CdMnGeO5 (C2/c)

The starting structure is that of CaSnSiO5 (C2/c), with Sn replaced by Mn, Ca replaced by Cd, and Si replaced by Ge.

VASP relaxed the atoms and the lattice in PBE+U, with PBE PAW potentials (O, Mn_pv, Ge_d, Cd), a 520 eV cutoff, Gaussian smearing of 0.05 eV, U = 3.9 eV on Mn d and 5×5×4 k-points along the computed cell's own vectors. r2SCAN was run once at that geometry, with no U, from the same starting spins. The spins are collinear and spin–orbit coupling is left out, so no moment has an orbital part. An atom's moment is the part within a sphere round it, so the atoms' moments needn't add up to the cell's. In a test, such moments on V to Ni lay typically 0.2 to 0.4 μB from measured ordered moments. In a test, a search of spin orders like the one below ended with antiparallel spins for three in four known antiferromagnets, and with parallel ones for seven in eight ferromagnets.

Computing times, on virtual CPUs of a shared Intel Xeon server
Method | k-points | Work | Runs | Total CPU time
PBE+U (VASP) | 5×5×4 | 1 cell of 16 atoms, relaxed | 3 | 54 min
r2SCAN (VASP) | 5×5×4 | 1 cell of 16 atoms, fixed geometry | 1 | 43 min
A total includes any relaxation, mostly from another method's geometry, and further runs for band edges, spin states, other properties or references, whose cells and meshes can differ.

The PBE+U formation energy is against the pure elements, each relaxed by the same method but with no U on Mn. It includes the fitted corrections of Wang et al. (2021) that the Materials Project uses: −0.687 eV for each O and −1.668 eV for each Mn. In a test on known compounds, such values lay typically 0.05 eV per atom from measured enthalpies, and over 0.18 in one case of ten. It doesn't show whether the crystal is stable against other compounds.

Property | Method and value
Net spin moment of the 16-atom cell | PBE+U gives 6.00 μB, r2SCAN gives 5.99 μB
Formation energy | PBE+U gives −1.822 eV/atom
Volume | PBE+U gives 11.97 Å³ per atom

In PBE+U the state given has parallel spins, and a gap at the computed k-points. Its spins started with sizes of 5 μB on Mn. The crystal was first relaxed from a start with parallel spins, and one other pattern of signs was then tried at that geometry. The first state is the one given. The other had antiparallel spins that cancel, and lay 12 meV per atom of Mn above it. An order that wasn't tried may lie lower. The relaxation kept the symmetry of the atoms and their starting spins. Any distortions of under 0.02 Å were then averaged out.

The crystal is monoclinic (C2/c). Its 16-atom cell in extended XYZ format, in Å:
16
Lattice="3.3514 -4.397 -0.0398 3.3514 4.397 -0.0398 -2.9505 0 6.5326" pbc="T T T"
O 2.263 -1.796 3.9
O 0.014 -1.796 5.819
O 1.489 1.796 2.553
O 3.738 1.796 0.634
O 5.177 -0.461 0.455
O 0.051 -0.461 2.731
O 1.139 0.641 4.86
O 2.614 -0.641 1.593
O 3.702 0.461 3.722
O -1.425 0.461 5.998
Mn 1.876 0 3.226
Mn 3.351 0 -0.04
Ge 2.614 2.782 1.593
Ge 1.139 -2.782 4.86
Cd 1.139 2.872 4.86
Cd 2.614 -2.872 1.593

Spin moments in μB, in the same order of atoms:
PBE+U: −0.05 −0.05 −0.05 −0.05 −0.04 −0.04 −0.06 −0.06 −0.04 −0.04 3.16 3.16 0.01 0.01 0.01 0.01
r2SCAN: −0.02 −0.02 −0.02 −0.02 −0.02 −0.02 0.04 0.04 −0.02 −0.02 2.91 2.91 0.01 0.01 0.02 0.02